Relaxed structures: VHf2NbC4

Films of VHf2NbC4 with (010) faces were cut to different thicknesses. Each has the bulk's composition, and bare surfaces. Indices refer to the conventional cell of the ordered crystal (C2/m). On the hexagonal axes of the simpler crystal in which V and Nb aren't told apart, (010) is of the type {11-20}. The in-plane lattice was held at the bulk's, and all atoms relaxed.

The (010) surface of VHf2NbC4 (C2/m), 4.7 Å film, relaxed in PBEsol:
24
Lattice="5.4436 -0.0011 0 -1.7933 10.2954 0 0 0 16.1508" pbc="T T F"
C 4.535 1.187 6.534
C 2.917 4.044 6.492
C 0.733 6.248 6.491
C -0.884 9.106 6.534
Hf 0.857 2.562 6.558
Hf 2.794 7.732 6.557
Nb 2.722 -0.001 6.672
V -0.897 5.147 6.808
V 0 -0.001 8.075
C 1.74 1.266 8.075
Hf 3.618 2.583 8.076
C 0.03 3.851 8.076
Nb 1.825 5.147 8.075
C 3.621 6.442 8.075
Hf 0.033 7.71 8.075
C 1.91 9.027 8.075
V -0.896 5.147 9.342
Nb 2.722 -0.001 9.479
C 4.535 1.187 9.617
Hf 0.857 2.561 9.593
Hf 2.794 7.731 9.593
C -0.884 9.106 9.617
C 2.917 4.045 9.659
C 0.734 6.249 9.659

The (010) surface of VHf2NbC4 (C2/m), 6.3 Å film, relaxed in PBEsol:
32
Lattice="5.4436 -0.0011 0 -1.7933 10.2954 0 0 0 17.7261" pbc="T T F"
C 4.549 1.203 6.532
Hf 0.862 2.595 6.545
C 2.931 4.065 6.537
C 0.72 6.228 6.537
Hf 2.789 7.698 6.545
C -0.898 9.09 6.532
Nb 2.722 -0.001 6.692
V -0.896 5.147 6.945
V 0 -0.001 7.815
C 1.772 1.249 7.984
Hf 3.629 2.574 8.033
Nb 1.825 5.146 7.976
Hf 0.022 7.718 8.033
C 1.878 9.044 7.984
C 0.011 3.884 8.073
C 3.639 6.409 8.073
C 4.536 1.262 9.653
Hf 0.918 2.571 9.693
C 2.775 3.896 9.742
C 0.876 6.397 9.742
Hf 2.732 7.722 9.693
C -0.885 9.031 9.653
Nb 2.722 -0.001 9.75
V -0.896 5.147 9.911
V 0 -0.001 10.781
Nb 1.825 5.146 11.035
C 1.616 1.08 11.189
Hf 3.685 2.55 11.181
C -0.002 3.942 11.194
C 3.653 6.351 11.194
Hf -0.035 7.743 11.181
C 2.034 9.213 11.189

The (010) surface of VHf2NbC4 (C2/m), 7.9 Å film, relaxed in PBEsol:
40
Lattice="5.4436 -0.0011 0 -1.7933 10.2954 0 0 0 19.3013" pbc="T T F"
C 4.548 1.184 6.549
C 2.928 4.051 6.515
C 0.727 6.241 6.514
C -0.9 9.109 6.55
Hf 0.862 2.601 6.562
Hf 2.79 7.687 6.559
Nb 2.729 0 6.675
V -0.896 5.145 6.892
V -1.785 10.287 7.899
C 1.771 1.246 7.993
Nb 1.827 5.145 8.039
Hf 0.023 7.716 8.048
C 1.883 9.044 7.992
Hf 3.631 2.573 8.053
C 0 3.891 8.075
C 3.652 6.399 8.075
Hf 2.754 7.746 9.649
C -0.896 9.076 9.645
Nb 2.722 -0.001 9.651
C 4.547 1.217 9.656
Hf 0.897 2.547 9.652
C 2.76 3.917 9.651
V -0.896 5.147 9.651
C 0.89 6.375 9.65
C -0.001 3.894 11.227
C 3.651 6.401 11.226
Hf 0.02 7.719 11.249
C 1.768 1.248 11.309
Hf 3.628 2.577 11.253
Nb 1.824 5.148 11.263
C 1.88 9.046 11.309
V 5.436 0.006 11.402
V -0.897 5.148 12.409
Nb 0.922 10.293 12.626
Hf 0.861 2.606 12.742
Hf 2.789 7.692 12.74
C 4.55 1.183 12.751
C 2.923 4.052 12.787
C 0.723 6.242 12.786
C -0.897 9.109 12.753
